Relaxed structures: MgFe2O4

In MgFe2O4, one Mg atom in 4 was replaced by Na or Zn. All runs used one cell of 28 atoms, in which the atoms and the lattice relaxed.

MgFe2O4 (Imma), spin-polarized, relaxed in PBEsol (VASP):
{"group": "Imma", "cell": {"a": 5.867, "b": 5.867, "c": 8.598}, "sites": [["Fe", "4a", 0, 0, 0], ["Fe", "4c", 0.25, 0.25, 0.25], ["Mg", "4e", 0, 0.25, 0.625], ["O", "8h", 0, 0.0218, 0.2385], ["O", "8i", 0.2284, 0.25, 0.0116]]}

Zn substituting for Mg in MgFe2O4 (Imma), 1 in 4, spin-polarized, relaxed in PBEsol (VASP):
{"group": "P-4m2", "cell": {"a": 5.866, "c": 8.579}, "sites": [["Fe", "4j", 0, 0.2496, 0.1249], ["Fe", "4k", 0.2505, 0.5, 0.376], ["Mg", "1b", 0.5, 0.5, 0], ["Mg", "2g", 0, 0.5, 0.7485], ["O", "4j", 0, 0.2284, 0.8862], ["O", "4j", 0, 0.2711, 0.3648], ["O", "4k", 0.2279, 0.5, 0.1374], ["O", "4k", 0.2723, 0.5, 0.6134], ["Zn", "1d", 0, 0, 0.5]]}
